Relaxed structures: AuAg

In AuAg, every Au atom was replaced by Co, Ni, Cu or Pd. Each began in the structure of AuAg, and the atoms and the lattice relaxed within its symmetry.

AuAg (P21/m), relaxed in HISS:
{"group": "P2_1/m", "cell": {"a": 2.898, "b": 4.803, "c": 5.058, "beta": 90.74}, "sites": [["Ag", "2e", 0.4963, 0.25, 0.6645], ["Au", "2e", 0.0026, 0.75, 0.8361]]}

CoAg (P21/m), spin-polarized, unstable to distortion according to a learned potential, relaxed in r2SCAN:
{"group": "P2_1/m", "cell": {"a": 2.679, "b": 4.129, "c": 5.384, "beta": 103.97}, "sites": [["Ag", "2e", 0.3321, 0.25, 0.6355], ["Co", "2e", 0.0625, 0.75, 0.9026]]}

CoAg (P21/m), spin-polarized, unstable to distortion according to a learned potential, relaxed in HISS (doubtful: it relaxed to a cell whose proportions differ from the given one's by over 8%):
{"group": "P2_1/m", "cell": {"a": 2.765, "b": 4.37, "c": 5.314, "beta": 103.02}, "sites": [["Ag", "2e", 0.3435, 0.25, 0.6432], ["Co", "2e", 0.0414, 0.75, 0.8789]]}

NiAg (Pmma), spin-polarized, relaxed in PBEsol:
{"group": "Pmma", "cell": {"a": 4.364, "b": 2.685, "c": 4.607}, "sites": [["Ag", "2f", 0.25, 0.5, 0.3251], ["Ni", "2e", 0.25, 0, 0.843]]}

CuAg (P21/m), relaxed in PBEsol:
{"group": "P2_1/m", "cell": {"a": 2.732, "b": 4.432, "c": 4.646, "beta": 91.06}, "sites": [["Ag", "2e", 0.494, 0.25, 0.6834], ["Cu", "2e", 0.0001, 0.75, 0.8292]]}

PdAg (P21/m), relaxed in PBEsol:
{"group": "P2_1/m", "cell": {"a": 2.791, "b": 4.601, "c": 4.843, "beta": 90.16}, "sites": [["Ag", "2e", 0.4993, 0.75, 0.6662], ["Pd", "2e", 0.0004, 0.25, 0.8377]]}

PdAg (P21/m), relaxed in r2SCAN:
{"group": "P2_1/m", "cell": {"a": 2.833, "b": 4.643, "c": 4.878, "beta": 90.08}, "sites": [["Ag", "2e", 0.4998, 0.75, 0.669], ["Pd", "2e", 0, 0.25, 0.8348]]}

PdAg (P21/m), relaxed in HISS:
{"group": "P2_1/m", "cell": {"a": 2.89, "b": 4.667, "c": 4.842, "beta": 90.24}, "sites": [["Ag", "2e", 0.4993, 0.75, 0.6795], ["Pd", "2e", 0.0007, 0.25, 0.8229]]}

PdAg (P21/m), held on the lattice of AuAg, relaxed in PBEsol:
{"group": "P2_1/m", "cell": {"a": 2.835, "b": 4.744, "c": 5.002, "beta": 90.26}, "sites": [["Ag", "2e", 0.4986, 0.25, 0.6645], ["Pd", "2e", 0.0006, 0.75, 0.8413]]}

PdAg (P21/m), held on the lattice of AuAg, relaxed in r2SCAN:
{"group": "P2_1/m", "cell": {"a": 2.864, "b": 4.805, "c": 5.062, "beta": 90.14}, "sites": [["Ag", "2e", 0.499, 0.25, 0.6665], ["Pd", "2e", 0.001, 0.75, 0.8394]]}

PdAg (P21/m), held on the lattice of AuAg, relaxed in HISS:
{"group": "P2_1/m", "cell": {"a": 2.897, "b": 4.803, "c": 5.06, "beta": 90.73}, "sites": [["Ag", "2e", 0.4969, 0.25, 0.6756], ["Pd", "2e", 0.0036, 0.75, 0.8283]]}
